Cubic Ca2AgCd from first principles

This crystal was modelled from Ca2AgIn (Fm-3m) by replacing In by Cd.

Our DFT code relaxed the cell in r2SCAN, with our DFT code's soft PAW datasets, plane waves to 500 eV, Gaussian smearing of 0.1 eV. A copy was also relaxed with the hybrid HSE06 (our DFT code).

Computing times, on virtual CPUs of a shared AMD EPYC server
Method | k-points | One run
r2SCAN (our DFT code) | 9×9×9 | 26 s on 1 CPU
r2SCAN+SOC (our DFT code) | 9×9×9 | 37 s on 1 CPU
OFR2 (VASP) | 9×9×9 | not given
HSE06 (our DFT code) | 7×7×7 | 27 s on 4 CPUs
HSE12s (our DFT code) | 7×7×7 | 23 s on 4 CPUs
One run is the wall time to compute the 4-atom cell from scratch, at fixed geometry with those k-points, plus any analysis of its bands, orbitals and charges, which differs between methods.

The plasma energy is the unscreened one, from the bands' slopes on the Fermi surface, which was sampled on a fine grid of its own, and not on the k-mesh. It is not the plasmon's energy, which is shifted by transitions between bands. Among metals that have been measured, Drude fits to optical data mostly come within 10% of such values for simple and noble metals. They are up to about 40% lower for transition metals and their compounds, and lower still for strongly correlated ones. The resistivity is only the part that phonons cause in a perfect, ordered crystal, by the Boltzmann equation with harmonic phonons and no thermal expansion. ABINIT's is scaled to our DFT code's PBEsol plasma energy. In tests, half of 74 compounds measured 1.1 to 2 times r2SCAN's value, or 1.2 to 2.1 times PBEsol's, in part from their defects. A quarter measured more, carbides often several times as much, and a few about a third less than was computed. HSE06 tends to make a metal's bands too wide and its moments too large, so a GGA is often nearer to measurement.

The crystal is cubic (Fm-3m). Its primitive cell in JSON:
{"lattice_angstrom": [[0.0, 3.753, 3.753], [3.753, 0.0, 3.753], [3.753, 3.753, 0.0]], "species": ["Ca", "Ca", "Ag", "Cd"], "fractional": [[0.25, 0.25, 0.25], [0.75, 0.75, 0.75], [0.0, 0.0, 0.0], [0.5, 0.5, 0.5]]}

At 0 K, r2SCAN finds no imaginary vibration in a supercell of 32 atoms.

Property | r2SCAN | HSE06
Formation energy (eV/atom) | −0.302 | −0.270
Volume per atom (Å³) | 26.43 | 27.50
Resistivity from phonons at 300 K (mean over directions), in μΩ cm | 11.8 | n/a
Drude plasma energy (mean over directions), in eV | 6.19 | n/a

It has no band gap in r2SCAN. It has none in HSE06 or HSE12s either. Local-orbital LDA in the program SIESTA disagrees on the volume per atom, giving 23.77 Å³.